Au2FI (R-3m)

Au2FI was built from Ag2FBr (R-3m; itself made from AgBr by substitution) by replacing Br by I, then replacing Ag by Au.

How was it computed?
The geometry is from PBE (Quantum ESPRESSO, 50 Ry cutoff) under symmetry constraints. Single-point runs followed with r2SCAN+D4 (VASP).

Computing times, on virtual CPUs of a shared server
Method | k-points | One run
PBE (Quantum ESPRESSO) | 10×10×10 | 2.1 min on 2 CPUs
r2SCAN+D4 (VASP) | 10×10×10 | not given
One run is the wall time to compute the 4-atom cell from scratch, at fixed geometry with those k-points, plus any analysis of its bands, orbitals and charges, which differs between methods.

A machine-learned potential finds that this structure, once disturbed, distorts and gains at least 198 meV per atom. The density of states is a broadened average over interpolated bands, and can be 20% or more from the value at the Fermi level itself. The orbitals' densities at the program's own Fermi level add up to more than the PBE density of states. Two such values in three are over 10% too low, and some by half. The formation energy's elemental references include the I2 molecule. The Fermi velocity is from interpolated bands, which at times puts it 10 to 20% too low.

Where are the atoms?
The crystal is trigonal (R-3m). Its primitive cell in fractional coordinates:
a, b, c = 4.424, 4.424, 5.493 Å; α, β, γ = 113.74°, 90°, 120°
F 0.5 0 0.5
I 0 0 0
Au 0.7891 0.5781 0.3672
Au 0.2109 0.4219 0.6328

What does the calculation predict?
Property | PBE | r2SCAN+D4
Formation energy (eV/atom) | −0.157 | n/a
Volume per atom (Å³) | 20.60 | n/a
Density of states at E_F (states/eV per atom) | 0.27 | 0.21
Mean Fermi velocity (10⁵ m/s) | 2.5 | 2.5

It has no band gap in PBE, and the states at the Fermi level are mainly I p and Au d. The machine-learned potential SevenNet-0 has no result, as it relaxes the parent to another structure.